Relaxed structures: Hg3ZnSTe3

Biaxial strain was applied to Hg3ZnSTe3 in the (11-20) plane. Positive strain is tensile. Indices refer to the conventional cell of the ordered crystal (R3m). On the cubic axes of the simpler crystal in which Zn and Hg aren't told apart, (11-20) is of the type {110}. The atoms and the rest of the lattice relaxed, so that the only stress is the imposed one.

Hg3ZnSTe3 (R3m), relaxed in HISS (our DFT code):
{"group": "R3m", "cell": {"a": 8.846, "c": 10.806}, "sites": [["Hg", "9b", 0.1714, 0.3429, 0.8423], ["S", "3a", 0, 0, 0.2563], ["Te", "9b", 0.0193, 0.5096, 0.2477], ["Zn", "3a", 0, 0, 0.4738]]}

Hg3ZnSTe3 (R3m), -1.2% biaxial strain in the (11-20) plane, relaxed in r2SCAN (our DFT code):
{"group": "Cm", "cell": {"a": 8.784, "b": 8.993, "c": 6.215, "beta": 90.1}, "sites": [["Hg", "2a", 0.4681, 0.5, 0.529], ["Hg", "4b", 0.2767, 0.2244, 0.0209], ["S", "2a", 0.2463, 0, 0.27], ["Te", "2a", 0.2288, 0.5, 0.2358], ["Te", "4b", 0.0155, 0.2697, 0.7303], ["Zn", "2a", 0.4724, 0, 0.4628]]}

Hg3ZnSTe3 (R3m), -1.2% biaxial strain in the (11-20) plane, relaxed in PBEsol (our DFT code):
{"group": "Cm", "cell": {"a": 8.703, "b": 8.922, "c": 6.158, "beta": 90.1}, "sites": [["Hg", "2a", 0.0038, 0, 0.512], ["Hg", "4b", 0.2636, 0.2383, 0.0187], ["S", "2a", 0.2496, 0, 0.2569], ["Te", "2a", 0.2343, 0.5, 0.26], ["Te", "4b", 0.0076, 0.2692, 0.733], ["Zn", "2a", 0.4699, 0, 0.4677]]}

Hg3ZnSTe3 (R3m), -1.2% biaxial strain in the (11-20) plane, relaxed in HSE06 (our DFT code):
{"group": "Cm", "cell": {"a": 8.791, "b": 8.997, "c": 6.217, "beta": 90.03}, "sites": [["Hg", "2a", 0.0007, 0, 0.5103], ["Hg", "4b", 0.2617, 0.2364, 0.0173], ["S", "2a", 0.2522, 0, 0.2593], ["Te", "2a", 0.2363, 0.5, 0.2557], ["Te", "4b", 0.0067, 0.2667, 0.735], ["Zn", "2a", 0.474, 0, 0.47]]}

Hg3ZnSTe3 (R3m), -1.2% biaxial strain in the (11-20) plane, relaxed in HISS (our DFT code):
{"group": "Cm", "cell": {"a": 8.724, "b": 8.943, "c": 6.174, "beta": 90.14}, "sites": [["Hg", "2a", 0.0063, 0, 0.5058], ["Hg", "4b", 0.2583, 0.2375, 0.0171], ["S", "2a", 0.2545, 0, 0.2584], ["Te", "2a", 0.2377, 0.5, 0.2575], ["Te", "4b", 0.0044, 0.2653, 0.7356], ["Zn", "2a", 0.4761, 0, 0.4729]]}

Hg3ZnSTe3 (R3m), -1.2% biaxial strain in the (11-20) plane, relaxed in LDA (CP2K):
{"group": "Cm", "cell": {"a": 8.641, "b": 8.879, "c": 6.12, "beta": 90.25}, "sites": [["Hg", "2a", 0.006, 0, 0.5064], ["Hg", "4b", 0.2609, 0.2362, 0.0192], ["S", "2a", 0.2521, 0, 0.2594], ["Te", "2a", 0.2346, 0.5, 0.2581], ["Te", "4b", 0.006, 0.2679, 0.7333], ["Zn", "2a", 0.4735, 0, 0.4712]]}

Hg3ZnSTe3 (R3m), +1.2% biaxial strain in the (11-20) plane, relaxed in r2SCAN (our DFT code):
{"group": "Cm", "cell": {"a": 8.997, "b": 8.801, "c": 6.366, "beta": 90.1}, "sites": [["Hg", "2a", 0.0294, 0, 0.502], ["Hg", "4b", 0.2564, 0.255, 0.0108], ["S", "2a", 0.2569, 0, 0.2496], ["Te", "2a", 0.2362, 0.5, 0.2849], ["Te", "4b", 0.4993, 0.2326, 0.7372], ["Zn", "2a", 0.466, 0, 0.4675]]}

Hg3ZnSTe3 (R3m), +1.2% biaxial strain in the (11-20) plane, relaxed in PBEsol (our DFT code):
{"group": "Cm", "cell": {"a": 8.915, "b": 8.717, "c": 6.308, "beta": 90.1}, "sites": [["Hg", "2a", 0.0205, 0, 0.4995], ["Hg", "4b", 0.2579, 0.2485, 0.0117], ["S", "2a", 0.255, 0, 0.2528], ["Te", "2a", 0.2364, 0.5, 0.2792], ["Te", "4b", 0.0023, 0.2678, 0.7384], ["Zn", "2a", 0.4678, 0, 0.4684]]}

Hg3ZnSTe3 (R3m), +1.2% biaxial strain in the (11-20) plane, relaxed in HSE06 (our DFT code):
{"group": "Cm", "cell": {"a": 9.004, "b": 8.811, "c": 6.368, "beta": 90.03}, "sites": [["Hg", "2a", 0.0207, 0, 0.4984], ["Hg", "4b", 0.2564, 0.2493, 0.0107], ["S", "2a", 0.2564, 0, 0.2539], ["Te", "2a", 0.2379, 0.5, 0.2765], ["Te", "4b", 0.0014, 0.2652, 0.7394], ["Zn", "2a", 0.4695, 0, 0.4711]]}

Hg3ZnSTe3 (R3m), +1.2% biaxial strain in the (11-20) plane, relaxed in HISS (our DFT code):
{"group": "Cm", "cell": {"a": 8.936, "b": 8.757, "c": 6.324, "beta": 90.14}, "sites": [["Hg", "2a", 0.0192, 0, 0.4951], ["Hg", "4b", 0.2553, 0.2469, 0.0107], ["S", "2a", 0.2575, 0, 0.2558], ["Te", "2a", 0.2383, 0.5, 0.2735], ["Te", "4b", 0.0011, 0.2638, 0.7402], ["Zn", "2a", 0.4722, 0, 0.4739]]}

Hg3ZnSTe3 (R3m), +1.2% biaxial strain in the (11-20) plane, relaxed in LDA (CP2K):
{"group": "Cm", "cell": {"a": 8.851, "b": 8.668, "c": 6.268, "beta": 90.25}, "sites": [["Hg", "2a", 0.0213, 0, 0.4939], ["Hg", "4b", 0.2555, 0.2457, 0.0124], ["S", "2a", 0.2577, 0, 0.2545], ["Te", "2a", 0.2368, 0.5, 0.2774], ["Te", "4b", 0.0011, 0.2661, 0.7385], ["Zn", "2a", 0.4712, 0, 0.4723]]}

Hg3ZnSTe3 (R3m), +2.4% biaxial strain in the (11-20) plane, relaxed in r2SCAN (our DFT code):
{"group": "Cm", "cell": {"a": 9.104, "b": 8.71, "c": 6.441, "beta": 90.1}, "sites": [["Hg", "2a", 0.0391, 0, 0.5006], ["Hg", "4b", 0.253, 0.2601, 0.0074], ["S", "2a", 0.2593, 0, 0.2492], ["Te", "2a", 0.2366, 0.5, 0.2911], ["Te", "4b", 0.4965, 0.2335, 0.739], ["Zn", "2a", 0.4661, 0, 0.4663]]}

Hg3ZnSTe3 (R3m), +2.4% biaxial strain in the (11-20) plane, relaxed in PBEsol (our DFT code):
{"group": "Cm", "cell": {"a": 9.02, "b": 8.629, "c": 6.382, "beta": 90.1}, "sites": [["Hg", "2a", 0.0254, 0, 0.4958], ["Hg", "4b", 0.256, 0.2515, 0.0089], ["S", "2a", 0.2569, 0, 0.2532], ["Te", "2a", 0.2369, 0.5, 0.284], ["Te", "4b", 0.0005, 0.267, 0.7404], ["Zn", "2a", 0.4677, 0, 0.4684]]}

Hg3ZnSTe3 (R3m), +2.4% biaxial strain in the (11-20) plane, relaxed in HSE06 (our DFT code):
{"group": "Cm", "cell": {"a": 9.111, "b": 8.73, "c": 6.443, "beta": 90.03}, "sites": [["Hg", "2a", 0.0265, 0, 0.4961], ["Hg", "4b", 0.2551, 0.2531, 0.008], ["S", "2a", 0.2574, 0, 0.2539], ["Te", "2a", 0.2379, 0.5, 0.2814], ["Te", "4b", 0.4998, 0.2352, 0.741], ["Zn", "2a", 0.4683, 0, 0.4704]]}

Hg3ZnSTe3 (R3m), +2.4% biaxial strain in the (11-20) plane, relaxed in HISS (our DFT code):
{"group": "Cm", "cell": {"a": 9.042, "b": 8.674, "c": 6.399, "beta": 90.14}, "sites": [["Hg", "2a", 0.0235, 0, 0.4924], ["Hg", "4b", 0.2547, 0.2504, 0.0081], ["S", "2a", 0.2583, 0, 0.2559], ["Te", "2a", 0.2383, 0.5, 0.2785], ["Te", "4b", 0, 0.2635, 0.7418], ["Zn", "2a", 0.4705, 0, 0.4735]]}

Hg3ZnSTe3 (R3m), +2.4% biaxial strain in the (11-20) plane, relaxed in LDA (CP2K):
{"group": "Cm", "cell": {"a": 8.956, "b": 8.573, "c": 6.343, "beta": 90.25}, "sites": [["Hg", "2a", 0.0251, 0, 0.4901], ["Hg", "4b", 0.254, 0.2483, 0.0096], ["S", "2a", 0.2593, 0, 0.2549], ["Te", "2a", 0.2372, 0.5, 0.2823], ["Te", "4b", 0.4998, 0.2347, 0.7407], ["Zn", "2a", 0.4708, 0, 0.4723]]}

Hg3ZnSTe3 (R3m), +2.4% biaxial strain in the (11-20) plane, other dimensions held, relaxed in r2SCAN (our DFT code):
{"group": "Cm", "cell": {"a": 9.104, "b": 8.902, "c": 6.441, "beta": 90.1}, "sites": [["Hg", "2a", 0.0277, 0, 0.5028], ["Hg", "4b", 0.2575, 0.2544, 0.0106], ["S", "2a", 0.2572, 0, 0.2528], ["Te", "2a", 0.2353, 0.5, 0.2813], ["Te", "4b", 0.4993, 0.2329, 0.7369], ["Zn", "2a", 0.4661, 0, 0.468]]}

Hg3ZnSTe3 (R3m), +2.4% biaxial strain in the (11-20) plane, other dimensions held, relaxed in PBEsol (our DFT code):
{"group": "Cm", "cell": {"a": 9.02, "b": 8.82, "c": 6.382, "beta": 90.1}, "sites": [["Hg", "2a", 0.0182, 0, 0.4992], ["Hg", "4b", 0.2579, 0.247, 0.0115], ["S", "2a", 0.2563, 0, 0.2557], ["Te", "2a", 0.2363, 0.5, 0.2753], ["Te", "4b", 0.002, 0.2668, 0.7385], ["Zn", "2a", 0.4693, 0, 0.4699]]}

Hg3ZnSTe3 (R3m), +2.4% biaxial strain in the (11-20) plane, other dimensions held, relaxed in HSE06 (our DFT code):
{"group": "Cm", "cell": {"a": 9.111, "b": 8.9, "c": 6.443, "beta": 90.03}, "sites": [["Hg", "2a", 0.0211, 0, 0.4997], ["Hg", "4b", 0.2568, 0.2504, 0.0101], ["S", "2a", 0.2568, 0, 0.2551], ["Te", "2a", 0.2378, 0.5, 0.2755], ["Te", "4b", 0.0009, 0.2649, 0.7393], ["Zn", "2a", 0.469, 0, 0.4709]]}

Hg3ZnSTe3 (R3m), +2.4% biaxial strain in the (11-20) plane, other dimensions held, relaxed in HISS (our DFT code):
{"group": "Cm", "cell": {"a": 9.042, "b": 8.845, "c": 6.399, "beta": 90.14}, "sites": [["Hg", "2a", 0.0193, 0, 0.4965], ["Hg", "4b", 0.2557, 0.2481, 0.0101], ["S", "2a", 0.2578, 0, 0.2567], ["Te", "2a", 0.2384, 0.5, 0.2729], ["Te", "4b", 0.0009, 0.2637, 0.7402], ["Zn", "2a", 0.4714, 0, 0.4735]]}

Hg3ZnSTe3 (R3m), +2.4% biaxial strain in the (11-20) plane, other dimensions held, relaxed in LDA (CP2K):
{"group": "Cm", "cell": {"a": 8.956, "b": 8.773, "c": 6.343, "beta": 90.25}, "sites": [["Hg", "2a", 0.0188, 0, 0.4944], ["Hg", "4b", 0.2558, 0.2443, 0.0122], ["S", "2a", 0.2582, 0, 0.2571], ["Te", "2a", 0.2367, 0.5, 0.2737], ["Te", "4b", 0.0012, 0.2655, 0.7386], ["Zn", "2a", 0.4723, 0, 0.473]]}
